Relaxed structures: KGaBr6

A uniaxial stress strained KGaBr6 along [001]. Positive strain is tensile. Indices refer to the conventional cell of the ordered crystal (P1). The atoms and the rest of the lattice relaxed, so that the only stress is the imposed one.

KGaBr6 (P1), -1% uniaxial strain along [001], relaxed in r2SCAN (VASP):
8
Lattice="-0.4567 1.8171 -6.0831 -0.784 7.6125 -2.7968 6.8399 1.8307 -6.1164" pbc="T T T"
Br 5.081 7.143 -10.883
Br 4.708 3.116 -9.392
Br 2.163 5.79 -8.403
K 6.591 2.365 -6.253
Br 2.816 2.617 -5.953
Br 0.579 8.102 -5.985
Ga 2.997 2.07 -3.692
Br 0.278 4.696 -3.609

KGaBr6 (P1), -1% uniaxial strain along [001], relaxed in PBEsol (GPAW):
8
Lattice="-0.4877 1.7815 -6.08 -0.8182 7.4884 -2.7897 6.7077 1.7648 -6.0781" pbc="T T T"
Br 4.922 6.994 -10.82
Br 4.625 3.031 -9.384
Br 2.044 5.697 -8.367
K 6.458 2.311 -6.214
Br 2.734 2.589 -5.963
Br 0.477 7.898 -5.97
Ga 2.928 2.014 -3.695
Br 0.263 4.607 -3.564

KGaBr6 (P1), -2% uniaxial strain along [001], relaxed in r2SCAN (VASP):
8
Lattice="-0.4653 1.8351 -6.0982 -0.7843 7.662 -2.813 6.7576 1.8461 -6.1162" pbc="T T T"
Br 4.986 7.211 -10.917
Br 4.681 3.175 -9.408
Br 2.107 5.812 -8.411
K 6.484 2.405 -6.281
Br 2.773 2.625 -5.951
Br 0.59 8.127 -5.989
Ga 2.968 2.083 -3.688
Br 0.246 4.73 -3.622

KGaBr6 (P1), -2% uniaxial strain along [001], relaxed in PBEsol (GPAW):
8
Lattice="-0.4963 1.806 -6.1037 -0.7981 7.5737 -2.8086 6.6264 1.809 -6.0804" pbc="T T T"
Br 4.84 7.133 -10.861
Br 4.625 3.143 -9.415
Br 1.979 5.729 -8.382
K 6.314 2.415 -6.281
Br 2.683 2.597 -5.955
Br 0.55 7.943 -5.958
Ga 2.909 2.034 -3.686
Br 0.235 4.663 -3.583

KGaBr6 (P1), -3% uniaxial strain along [001], relaxed in r2SCAN (VASP):
8
Lattice="-0.5258 1.8417 -6.1333 -0.784 7.7347 -2.8241 6.623 1.8758 -6.0691" pbc="T T T"
Br 4.804 7.366 -10.804
Br 4.607 3.221 -9.485
Br 1.955 5.754 -8.41
K 6.286 2.63 -6.336
Br 0.632 8.101 -5.974
Br 2.681 2.634 -5.935
Ga 2.921 2.053 -3.686
Br 0.18 4.768 -3.586

KGaBr6 (P1), -3% uniaxial strain along [001], relaxed in PBEsol (GPAW):
8
Lattice="-0.5457 1.8145 -6.1246 -0.7911 7.6391 -2.8166 6.5043 1.8426 -6.031" pbc="T T T"
Br 4.692 7.272 -10.743
Br 4.554 3.172 -9.486
Br 1.865 5.685 -8.362
K 6.135 2.623 -6.316
Br 2.593 2.622 -5.938
Br 0.581 7.939 -5.939
Ga 2.865 2.014 -3.684
Br 0.19 4.691 -3.535

KGaBr6 (P1), -3% uniaxial strain along [001], other dimensions held, relaxed in r2SCAN (VASP):
8
Lattice="-0.4086 1.8044 -6.0543 -0.769 7.5565 -2.7798 6.7413 1.7981 -6.138" pbc="T T T"
Br 4.987 7.076 -10.941
Br 4.74 3.115 -9.355
Br 2.185 5.754 -8.355
K 6.457 2.316 -6.298
Br 2.774 2.577 -5.938
Br 0.616 7.99 -5.945
Ga 2.973 2.052 -3.674
Br 0.266 4.677 -3.613

KGaBr6 (P1), -3% uniaxial strain along [001], other dimensions held, relaxed in PBEsol (GPAW):
8
Lattice="-0.4796 1.761 -6.0679 -0.7949 7.4365 -2.7749 6.5705 1.7531 -6.0618" pbc="T T T"
Br 4.765 6.986 -10.748
Br 4.629 3.015 -9.419
Br 2.005 5.599 -8.31
K 6.232 2.43 -6.302
Br 2.649 2.562 -5.943
Br 0.557 7.737 -5.907
Ga 2.899 1.97 -3.683
Br 0.229 4.573 -3.513
